Relaxed structures: MoSn2

In MoSn2, a fraction x of the Sn atoms was replaced by Pb. Every composition used one cell of 6 atoms with 4 of these sites, and the atoms and the lattice relaxed.

MoSn2 (I4/mcm), relaxed in r2SCAN+SOC (our DFT code):
{"group": "I4/mcm", "cell": {"a": 6.785, "c": 5.412}, "sites": [["Mo", "4a", 0, 0, 0.25], ["Sn", "8h", 0.1543, 0.3457, 0.5]]}

MoSn2 (I4/mcm), relaxed in mBEEF (VASP):
{"group": "I4/mcm", "cell": {"a": 6.746, "c": 5.347}, "sites": [["Mo", "4a", 0, 0, 0.25], ["Sn", "8h", 0.1545, 0.3455, 0.5]]}

Mo2Sn3Pb (Fmm2), relaxed in PBEsol (our DFT code):
{"group": "Fmm2", "cell": {"a": 5.402, "b": 9.655, "c": 9.565}, "sites": [["Mo", "8b", 0.25, 0.25, 0.2526], ["Pb", "4a", 0, 0, 0.1528], ["Sn", "4a", 0, 0, 0.8408], ["Sn", "8c", 0, 0.1548, 0.5006]]}

Mo2Sn3Pb (Fmm2), relaxed in r2SCAN+SOC (our DFT code):
{"group": "Fmm2", "cell": {"a": 5.443, "b": 9.712, "c": 9.634}, "sites": [["Mo", "8b", 0.25, 0.25, 0.2523], ["Pb", "4a", 0, 0, 0.1532], ["Sn", "4a", 0, 0, 0.8418], ["Sn", "8c", 0, 0.1543, 0.5002]]}

Mo2Sn3Pb (Fmm2), relaxed in HSE06 (our DFT code):
{"group": "Fmm2", "cell": {"a": 5.408, "b": 9.674, "c": 9.587}, "sites": [["Mo", "8b", 0.25, 0.25, 0.2523], ["Pb", "4a", 0, 0, 0.1532], ["Sn", "4a", 0, 0, 0.8415], ["Sn", "8c", 0, 0.1546, 0.5003]]}

MoSnPb (Ima2), relaxed in PBEsol (our DFT code):
{"group": "Ima2", "cell": {"a": 5.422, "b": 6.862, "c": 6.853}, "sites": [["Mo", "4a", 0, 0, 0.2449], ["Pb", "4b", 0.25, 0.1522, 0.5967], ["Sn", "4b", 0.25, 0.6599, 0.4084]]}

MoSnPb (Ima2), relaxed in r2SCAN+SOC (our DFT code):
{"group": "Ima2", "cell": {"a": 5.469, "b": 6.9, "c": 6.894}, "sites": [["Mo", "4a", 0, 0, 0.2452], ["Pb", "4b", 0.25, 0.1526, 0.5968], ["Sn", "4b", 0.25, 0.6586, 0.408]]}

MoSnPb (Ima2), relaxed in mBEEF (VASP):
{"group": "Ima2", "cell": {"a": 5.409, "b": 6.871, "c": 6.863}, "sites": [["Mo", "4a", 0, 0, 0.2453], ["Pb", "4b", 0.25, 0.1529, 0.5966], ["Sn", "4b", 0.25, 0.6591, 0.4081]]}

MoSnPb (Ima2), relaxed in HSE06 (our DFT code):
{"group": "Ima2", "cell": {"a": 5.431, "b": 6.871, "c": 6.865}, "sites": [["Mo", "4a", 0, 0, 0.2454], ["Pb", "4b", 0.25, 0.1529, 0.5965], ["Sn", "4b", 0.25, 0.6589, 0.4081]]}

MoSnPb (Ima2), relaxed in LDA (CP2K):
{"group": "Ima2", "cell": {"a": 5.375, "b": 6.783, "c": 6.779}, "sites": [["Mo", "4a", 0, 0, 0.2457], ["Pb", "4b", 0.25, 0.1511, 0.598], ["Sn", "4b", 0.25, 0.6575, 0.4064]]}

Mo2SnPb3 (Fmm2), relaxed in PBEsol (our DFT code):
{"group": "Fmm2", "cell": {"a": 5.441, "b": 9.735, "c": 9.839}, "sites": [["Mo", "8b", 0.25, 0.25, 0.2474], ["Pb", "4a", 0, 0, 0.3472], ["Pb", "8c", 0, 0.157, 0.9993], ["Sn", "4a", 0, 0, 0.6594]]}

Mo2SnPb3 (Fmm2), relaxed in r2SCAN+SOC (our DFT code):
{"group": "Fmm2", "cell": {"a": 5.492, "b": 9.792, "c": 9.885}, "sites": [["Mo", "8b", 0.25, 0.25, 0.2475], ["Pb", "4a", 0, 0, 0.3472], ["Pb", "8c", 0, 0.1569, 0.9996], ["Sn", "4a", 0, 0, 0.6587]]}

Mo2SnPb3 (Fmm2), relaxed in HSE06 (our DFT code):
{"group": "Fmm2", "cell": {"a": 5.454, "b": 9.748, "c": 9.843}, "sites": [["Mo", "8b", 0.25, 0.25, 0.2477], ["Pb", "4a", 0, 0, 0.3468], ["Pb", "8c", 0, 0.157, 0.9996], ["Sn", "4a", 0, 0, 0.6585]]}

MoPb2 (I4/mcm), relaxed in PBEsol (our DFT code):
{"group": "I4/mcm", "cell": {"a": 6.986, "c": 5.455}, "sites": [["Mo", "4a", 0, 0, 0.25], ["Pb", "8h", 0.157, 0.343, 0.5]]}

MoPb2 (I4/mcm), relaxed in r2SCAN+SOC (our DFT code):
{"group": "I4/mcm", "cell": {"a": 7.019, "c": 5.509}, "sites": [["Mo", "4a", 0, 0, 0.25], ["Pb", "8h", 0.1569, 0.3431, 0.5]]}

MoPb2 (I4/mcm), relaxed in mBEEF (VASP):
{"group": "I4/mcm", "cell": {"a": 6.991, "c": 5.459}, "sites": [["Mo", "4a", 0, 0, 0.25], ["Pb", "8h", 0.157, 0.343, 0.5]]}

MoPb2 (I4/mcm), relaxed in HSE06 (our DFT code):
{"group": "I4/mcm", "cell": {"a": 6.988, "c": 5.472}, "sites": [["Mo", "4a", 0, 0, 0.25], ["Pb", "8h", 0.157, 0.343, 0.5]]}

MoPb2 (I4/mcm), relaxed in LDA (CP2K):
{"group": "I4/mcm", "cell": {"a": 6.881, "c": 5.401}, "sites": [["Mo", "4a", 0, 0, 0.25], ["Pb", "8h", 0.155, 0.345, 0.5]]}
